Computed properties of Lu4GeAsSe2 (P2/m)

Lu4GeAsSe2 was modelled from La4GeAsSe2 (P2/m) by replacing La by Lu.

PBEsol: plane-wave DFT (VASP), gave the structure
PET-OMat-S: machine-learned potential, relaxed for itself
r2SCAN: meta-GGA DFT (VASP), relaxed for itself

Computing times, on virtual CPUs of a shared Intel Xeon server
Method | k-points | One run
PBEsol (VASP) | 5×9×5 | 1.7 min on 16 CPUs
r2SCAN (VASP) | 5×9×5 | 2.1 min on 16 CPUs
OFR2 (VASP) | 5×9×5 | 2.9 min on 6 CPUs
HSE06 (VASP) | 6×10×6 | 5.1 h on 16 CPUs
PET-OMat-S | n/a | under 1 s on 1 CPU
One run is the wall time to compute the 8-atom cell from scratch, at fixed geometry with those k-points, plus any analysis of its bands, orbitals and charges, which differs between methods. HSE06 (VASP) takes its exact exchange from every second k-point along each axis.

The density of states is a broadened average over interpolated bands, and can be 20% or more from the value at the Fermi level itself.

{"space_group": "P2/m (No. 10)", "abc_angstrom": [6.884, 3.973, 6.892], "angles": [90, 109.51, 90], "sites": [["Ge", "1a", 0, 0, 0], ["As", "1f", 0, 0.5, 0.5], ["Se", "1e", 0.5, 0.5, 0], ["Se", "1g", 0.5, 0, 0.5], ["Lu", "2m", 0.2371, 0, 0.749], ["Lu", "2n", 0.2371, 0.5, 0.2432]]}

At 0 K, PET-OMat-S finds no imaginary vibration in a supercell of 64 atoms.

Property | PBEsol | PET-OMat-S | r2SCAN
Formation energy (eV/atom) | −1.479 | −1.472 | −1.681
Volume per atom (Å³) | 22.21 | 23.18 | 23.01
Bulk modulus (GPa) | n/a | 76 | n/a
Density of states at E_F (states/eV per atom) | 0.21 | n/a | 0.20

It has no band gap in PBEsol, and the states at the Fermi level are mainly Lu d. It has none in HSE06 either.